Relaxed structures: SiGe

In SiGe, every Ge atom was replaced by C or Sn. Each began in the structure of SiGe, and the atoms and the lattice relaxed within its symmetry.

SiGe (I-4m2), relaxed in PBE (VASP):
{"group": "I-4m2", "cell": {"a": 3.96, "c": 16.811}, "sites": [["Ge", "2c", 0, 0.5, 0.25], ["Ge", "4e", 0, 0, 0.1628], ["Si", "2b", 0, 0, 0.5], ["Si", "4f", 0, 0.5, 0.5796]]}

SiSn (I-4m2), relaxed in PBE (VASP):
{"group": "I-4m2", "cell": {"a": 4.254, "c": 18.332}, "sites": [["Si", "2b", 0, 0, 0.5], ["Si", "4f", 0, 0.5, 0.5682], ["Sn", "2c", 0, 0.5, 0.25], ["Sn", "4e", 0, 0, 0.1514]]}
